VMnFeZn (F-43m)

This crystal was built from VMnFeAl (F-43m) by replacing Al by Zn.

We optimised the atoms and lattice with plane-wave PBEsol in our DFT code, keeping the symmetry. For comparison we relaxed it with the machine-learned potential MACE-MPA-0.

Computing times, on virtual CPUs of a shared AMD EPYC server
Method | k-points | One run
PBEsol (our DFT code) | 11×11×11 | 35 s on 1 CPU
MS-PBEl (VASP) | 11×11×11 | not given
r2SCAN (GPAW) | 11×11×11 | not given
MACE-MPA-0 | n/a | under 1 s on 1 CPU
PBEsol+DMFT (w2dynamics) | 18×18×18 | not given
One run is the wall time to compute the 4-atom cell from scratch, at fixed geometry with those k-points, plus any analysis of its bands, orbitals and charges, which differs between methods. DMFT's k-points and times are for primitive cells, which can have fewer atoms, and one run covers its bands and all the iterations of its loop.

The formation energy's elemental references include antiferromagnetic fcc Mn. Bulk VMnFeZn was computed with parallel spins. At its relaxed geometry under PBEsol, one antiparallel start ends about 40 meV per magnetic atom higher, and no other order was tried.

The crystal is cubic (F-43m). Its primitive cell in extended XYZ format, in Å:
4
Lattice="0 2.85 2.85 2.85 0 2.85 2.85 2.85 0" pbc="T T T"
Zn 2.85 2.85 2.85
V 0 0 0
Mn 4.275 4.275 4.275
Fe 1.425 1.425 1.425

Property | Method and value
Formation energy (eV/atom) | MACE-MPA-0 gives −0.064
Volume per atom (Å³) | MACE-MPA-0 gives 12.39
Bulk modulus (GPa) | MACE-MPA-0 gives 144

The hybrid HSE06 in our DFT code has no result, as its electronic state failed the program's own checks. Dynamical mean-field theory (PBEsol+DMFT in w2dynamics; U = 6.6 eV and J = 0.82 eV on Fe d; U = 6 eV and J = 0.76 eV on Mn d; U = 4.9 eV and J = 0.64 eV on V d) describes the paramagnet at 600 K. Such results depend on U and J. The paramagnet is a metal whose quasiparticles are damped, so its mass enhancement is rough. It has a mass enhancement of 2.3 and unscreened d moments of up to 1.5 μB.

At 0 K, PBEsol finds no imaginary vibration at the zone centre.